Relaxed structures: VSn4S10

Sheets with different numbers of layers were taken from layered VSn4S10, stacked as in the bulk. Each sheet stands free in vacuum, and its atoms and in-plane lattice relaxed.

A sheet of VSn4S10 (C2/m), 1 layer, spin-polarized, relaxed in PBE+D3(BJ) (doubtful: the cell's symmetry or starting geometry may have kept it from a lower structure):
15
Lattice="15.8408 0 0 -0.4061 3.564 0 0 0 15.994" pbc="T T F"
S 4.137 0.471 6.478
S 10.476 1.194 6.516
S 7.095 2.614 6.501
S 0.692 1.884 6.61
S 13.51 3.345 6.606
V 0 0 7.997
Sn 6.236 0.711 7.999
Sn 12.574 1.433 8.038
Sn 2.861 2.131 7.957
Sn 9.199 2.853 7.995
S 1.925 0.219 9.388
S 14.742 1.68 9.384
S 8.34 0.95 9.493
S 4.959 2.37 9.478
S 11.297 3.092 9.516

A sheet of VSn4S10 (C2/m), 2 layers, spin-polarized, relaxed in PBE+D3(BJ) (doubtful: the cells may differ in a second way, such as a distortion that only some of them made, so their differences needn't come from the stated change):
30
Lattice="15.8492 -0.0014 0 -0.4066 3.5686 0 0 0 21.6994" pbc="T T F"
S 4.151 0.473 6.409
S 10.535 1.201 6.424
S 7.134 2.62 6.397
S 13.66 3.364 6.701
S 0.643 1.881 6.821
Sn 6.278 0.715 7.892
Sn 2.895 2.137 7.888
Sn 9.244 2.861 7.898
Sn 12.607 1.437 7.973
V 0.063 0.007 8.366
S 8.372 0.954 9.383
S 5.01 2.378 9.379
S 11.303 3.095 9.446
S 2.049 0.234 9.459
S 14.704 1.676 9.557
S 7.065 2.613 12.143
S 4.277 0.487 12.24
S 10.466 1.193 12.254
S 0.91 1.911 12.321
S 13.397 3.334 12.317
V 6.263 0.714 13.334
Sn 9.161 2.851 13.727
Sn 0.048 0.005 13.807
Sn 12.525 1.427 13.801
Sn 3.024 2.152 13.812
S 5.277 2.409 14.878
S 8.109 0.924 14.998
S 2.175 0.248 15.291
S 14.635 1.668 15.303
S 11.233 3.088 15.275
